Relaxed structures: Zr2Ta3

Films of Zr2Ta3 with (0001) faces were cut to different thicknesses. Each has the bulk's composition, and bare surfaces. Indices refer to the conventional cell of the ordered crystal (R-3m). On the cubic axes of the simpler crystal in which Ta and Zr aren't told apart, (0001) is of the type {111}. The in-plane lattice was held at the bulk's, and all atoms relaxed.

The (0001) surface of Zr2Ta3 (R-3m), 4.9 Å film, relaxed in PBEsol (VASP):
5
Lattice="4.7549 0 0 -2.3775 4.1179 0 0 0 16.7784" pbc="T T F"
Zr 0 0 6.492
Ta 0 2.745 7.687
Ta 2.377 1.373 8.389
Ta 0 0 9.092
Zr 0 2.745 10.286

The (0001) surface of Zr2Ta3 (R-3m), 9.8 Å film, relaxed in PBEsol (VASP):
10
Lattice="4.7549 0 0 -2.3775 4.1179 0 0 0 21.6598" pbc="T T F"
Zr 0 0 6.523
Ta 0 2.745 7.695
Ta 2.377 1.373 8.349
Ta 0 0 9.246
Zr 0 2.745 10.351
Zr 2.377 1.373 11.309
Ta 0 0 12.414
Ta 0 2.745 13.311
Ta 2.377 1.373 13.965
Zr 0 0 15.137

The (0001) surface of Zr2Ta3 (R-3m), 14.6 Å film, relaxed in PBEsol (VASP):
15
Lattice="4.7549 0 0 -2.3775 4.1179 0 0 0 26.5411" pbc="T T F"
Zr 0 0 6.543
Ta 0 2.745 7.682
Ta 2.377 1.373 8.35
Ta 0 0 9.29
Zr 0 2.745 10.344
Zr 2.377 1.373 11.36
Ta 0 0 12.367
Ta 0 2.745 13.271
Ta 2.377 1.373 14.174
Zr 0 0 15.181
Zr 0 2.745 16.197
Ta 2.377 1.373 17.252
Ta 0 0 18.191
Ta 0 2.745 18.859
Zr 2.377 1.373 19.998
